Relaxed structures: BaZnO2

Biaxial strain was applied to BaZnO2 in the (010) plane. Positive strain is tensile. Indices refer to the conventional cell of the ordered crystal (Cmcm). The atoms and the rest of the lattice relaxed, so that the only stress is the imposed one.

BaZnO2 (Cmcm), +1% biaxial strain in the (010) plane, relaxed in r2SCAN (VASP):
{"group": "Cmcm", "cell": {"a": 3.514, "b": 11.907, "c": 6.013}, "sites": [["Ba", "4c", 0, 0.3734, 0.75], ["O", "4a", 0, 0, 0], ["O", "4c", 0, 0.3089, 0.25], ["Zn", "4c", 0, 0.1074, 0.75]]}

BaZnO2 (Cmcm), +1% biaxial strain in the (010) plane, relaxed in PBEsol (VASP):
{"group": "Cmcm", "cell": {"a": 3.487, "b": 11.806, "c": 5.974}, "sites": [["Ba", "4c", 0, 0.3744, 0.75], ["O", "4a", 0, 0, 0], ["O", "4c", 0, 0.306, 0.25], ["Zn", "4c", 0, 0.1093, 0.75]]}

BaZnO2 (Cmcm), +2% biaxial strain in the (010) plane, relaxed in r2SCAN (VASP):
{"group": "Cmcm", "cell": {"a": 3.549, "b": 11.821, "c": 6.073}, "sites": [["Ba", "4c", 0, 0.374, 0.75], ["O", "4a", 0, 0, 0], ["O", "4c", 0, 0.3094, 0.25], ["Zn", "4c", 0, 0.1074, 0.75]]}

BaZnO2 (Cmcm), +2% biaxial strain in the (010) plane, relaxed in PBEsol (VASP):
{"group": "Cmcm", "cell": {"a": 3.521, "b": 11.719, "c": 6.033}, "sites": [["Ba", "4c", 0, 0.375, 0.75], ["O", "4a", 0, 0, 0], ["O", "4c", 0, 0.3064, 0.25], ["Zn", "4c", 0, 0.1092, 0.75]]}

BaZnO2 (Cmcm), +3% biaxial strain in the (010) plane, relaxed in r2SCAN (VASP):
{"group": "Cmcm", "cell": {"a": 3.584, "b": 11.735, "c": 6.132}, "sites": [["Ba", "4c", 0, 0.3747, 0.75], ["O", "4a", 0, 0, 0], ["O", "4c", 0, 0.3098, 0.25], ["Zn", "4c", 0, 0.1074, 0.75]]}

BaZnO2 (Cmcm), +3% biaxial strain in the (010) plane, relaxed in PBEsol (VASP):
{"group": "Cmcm", "cell": {"a": 3.556, "b": 11.635, "c": 6.093}, "sites": [["Ba", "4c", 0, 0.3755, 0.25], ["O", "4a", 0, 0, 0], ["O", "4c", 0, 0.3069, 0.75], ["Zn", "4c", 0, 0.1091, 0.25]]}

BaZnO2 (Cmcm), +3% biaxial strain in the (010) plane, other dimensions held, relaxed in r2SCAN (VASP):
{"group": "Cmcm", "cell": {"a": 3.584, "b": 11.99, "c": 6.132}, "sites": [["Ba", "4c", 0, 0.3741, 0.75], ["O", "4a", 0, 0, 0], ["O", "4c", 0, 0.3109, 0.25], ["Zn", "4c", 0, 0.1064, 0.75]]}

BaZnO2 (Cmcm), +3% biaxial strain in the (010) plane, other dimensions held, relaxed in PBEsol (VASP):
{"group": "Cmcm", "cell": {"a": 3.556, "b": 11.894, "c": 6.093}, "sites": [["Ba", "4c", 0, 0.3748, 0.75], ["O", "4a", 0, 0, 0], ["O", "4c", 0, 0.308, 0.25], ["Zn", "4c", 0, 0.108, 0.75]]}
